Cubic GeSn5N8 from first principles

GeSn5N8 was built from GeSi5N8 (F-43m; itself made from Si3N4 by substitution) by replacing Si by Sn.

PBEsol: plane-wave DFT (Quantum ESPRESSO), gave the structure
HSE06@PBE: hybrid DFT (GPAW), at the PBEsol geometry
PET-OMAD-S: machine-learned potential, relaxed for itself
r2SCAN: meta-GGA DFT (VASP), at the PBEsol geometry

Computing times, on virtual CPUs of a shared server
Method | k-points | One run
PBEsol (Quantum ESPRESSO) | 6×6×6 | 2 min on 6 CPUs
r2SCAN (VASP) | 6×6×6 | not given
HSE06@PBE (GPAW) | 3×3×3 | not given
PET-OMAD-S | n/a | under 1 s on 1 CPU
One run is the wall time to compute the 14-atom cell from scratch, at fixed geometry with those k-points, plus any analysis of its bands, orbitals and charges, which differs between methods.

Cubic, F-43m (No. 216), with a = 8.916 Å
N 16e (0.127, 0.127, 0.127), 16e (0.116, 0.116, 0.616)
Sn 16e (0.125, 0.125, 0.375), 4d (1/4, 1/4, 3/4)
Ge 4a (0, 0, 0)

Ge has 4 N at 1.97 Å.

Band gap (eV): PBEsol gives 0.39, HSE06@PBE gives 1.46, r2SCAN gives 0.80
Formation energy (eV/atom): PBEsol gives 0.064, PET-OMAD-S gives 0.058
Volume per atom (Å³): PBEsol gives 12.66, PET-OMAD-S gives 12.64
Bulk modulus (GPa): PET-OMAD-S gives 180

In PBEsol the gap is direct; the valence edge is mainly N p; the conduction edge is mainly N s, Ge s and Sn s.

At 0 K, PET-OMAD-S finds no imaginary vibration at the zone centre. In PBEsol it is unstable against its elements.